Computed properties of HfV2C2 (Immm)

This crystal was derived from ZrNb2C2 (Immm) by replacing Nb by V, then replacing Zr by Hf.

How was it computed?
r2SCAN: meta-GGA DFT (our DFT code), gave the structure
HSE06: hybrid DFT (our DFT code), relaxed for itself
PBEsol: plane-wave DFT (our DFT code), relaxed for itself
PET-MAD-S 1.6: machine-learned potential, relaxed for itself

Computing times, on virtual CPUs of a shared AMD EPYC server
Method | k-points | One run
r2SCAN (our DFT code) | 12×12×12 | 65 s on 1 CPU
r2SCAN (VASP) | 12×12×12 | not given
PBEsol (our DFT code) | 12×12×12 | 37 s on 1 CPU
r2SCAN+rVV10 (VASP) | 12×12×12 | not given
r2SCAN-L (VASP) | 12×12×12 | not given
HSE06 (our DFT code) | 10×10×10 | 60 s on 6 CPUs
PET-MAD-S 1.6 | n/a | under 1 s on 1 CPU
PBEsol+DMFT (w2dynamics) | 12×12×12 | not given
One run is the wall time to compute the 5-atom cell from scratch, at fixed geometry with those k-points, plus any analysis of its bands, orbitals and charges, which differs between methods. DMFT's k-points and times are for primitive cells, which can have fewer atoms, and one run covers its bands and all the iterations of its loop.

The formation energy's elemental references include diamond-cubic C. HSE06 tends to make a metal's bands too wide and its moments too large, so a GGA is often nearer to measurement. The density of states is a broadened average over interpolated bands, and can be 20% or more from the value at the Fermi level itself.

Where are the atoms?
The crystal is orthorhombic (Immm). Its primitive cell in extended XYZ format, in Å:
5
Lattice="-3.0924 0 0 0 3.9925 0 1.5462 -1.9962 -4.8739" pbc="T T T"
C 0 1.996 -3.224
C -1.546 0 -1.65
Hf 0 0 0
V -1.546 1.996 -1.898
V 0 0 -2.976

What does the calculation predict?
Property | r2SCAN | HSE06 | PBEsol | PET-MAD-S 1.6
Formation energy (eV/atom) | −0.791 | −0.804 | −0.718 | −0.764
Volume per atom (Å³) | 12.03 | 11.86 | 11.81 | 12.11
Bulk modulus (GPa) | n/a | 220 | 215 | 177
Density of states at E_F (states/eV per atom) | 0.33 | 0.26 | 0.34 | n/a
Shear modulus (GPa) | n/a | 161 | 151 | 109
Debye temperature from elasticity (K) | n/a | 627 | 608 | 519
Highest phonon at Γ (cm⁻¹) | n/a | 710 | 711 | 653

It has no band gap in r2SCAN, and the states at the Fermi level are mainly V d. It has none in HSE06 either. Dynamical mean-field theory (PBEsol+DMFT in w2dynamics; U = 4.9 eV and J = 0.64 eV on V d) describes the paramagnet at 600 K. Such results depend on U and J. The paramagnet is a Fermi liquid. It has a mass enhancement of 1.2 and no large unscreened d moment.

What is known of its stability?
At 0 K, PBEsol finds no imaginary vibration at the zone centre.